Relaxed structures: MnFe4Co2

Biaxial strain was applied to MnFe4Co2 in the (001) plane. Positive strain is tensile. Indices refer to the conventional cell of the ordered crystal (Fmm2). The atoms and the rest of the lattice relaxed, so that the only stress is the imposed one.

MnFe4Co2 (Fmm2), -0.8% biaxial strain in the (001) plane, spin-polarized, relaxed in PBE (Quantum ESPRESSO):
{"group": "Fmm2", "cell": {"a": 2.794, "b": 3.994, "c": 28.257}, "sites": [["Co", "4a", 0, 0, 0.0001], ["Co", "4a", 0, 0, 0.8572], ["Fe", "4a", 0, 0, 0.2857], ["Fe", "4a", 0, 0, 0.4286], ["Fe", "4a", 0, 0, 0.5716], ["Fe", "4a", 0, 0, 0.7137], ["Mn", "4a", 0, 0, 0.143]]}

MnFe4Co2 (Fmm2), +0.8% biaxial strain in the (001) plane, spin-polarized, relaxed in PBE (Quantum ESPRESSO):
{"group": "Fmm2", "cell": {"a": 2.839, "b": 4.058, "c": 27.95}, "sites": [["Co", "4a", 0, 0, 0.0001], ["Co", "4a", 0, 0, 0.8573], ["Fe", "4a", 0, 0, 0.2858], ["Fe", "4a", 0, 0, 0.4286], ["Fe", "4a", 0, 0, 0.5716], ["Fe", "4a", 0, 0, 0.7137], ["Mn", "4a", 0, 0, 0.1429]]}

MnFe4Co2 (Fmm2), +1.6% biaxial strain in the (001) plane, spin-polarized, relaxed in PBE (Quantum ESPRESSO):
{"group": "Fmm2", "cell": {"a": 2.862, "b": 4.09, "c": 27.798}, "sites": [["Co", "4a", 0, 0, 0.0001], ["Co", "4a", 0, 0, 0.8572], ["Fe", "4a", 0, 0, 0.2857], ["Fe", "4a", 0, 0, 0.4287], ["Fe", "4a", 0, 0, 0.5717], ["Fe", "4a", 0, 0, 0.7136], ["Mn", "4a", 0, 0, 0.1429]]}

MnFe4Co2 (Fmm2), +1.6% biaxial strain in the (001) plane, other dimensions held, spin-polarized, relaxed in PBE (Quantum ESPRESSO):
{"group": "Fmm2", "cell": {"a": 2.862, "b": 4.09, "c": 28.107}, "sites": [["Co", "4a", 0, 0, 0.0001], ["Co", "4a", 0, 0, 0.8573], ["Fe", "4a", 0, 0, 0.2858], ["Fe", "4a", 0, 0, 0.4286], ["Fe", "4a", 0, 0, 0.5717], ["Fe", "4a", 0, 0, 0.7136], ["Mn", "4a", 0, 0, 0.1429]]}
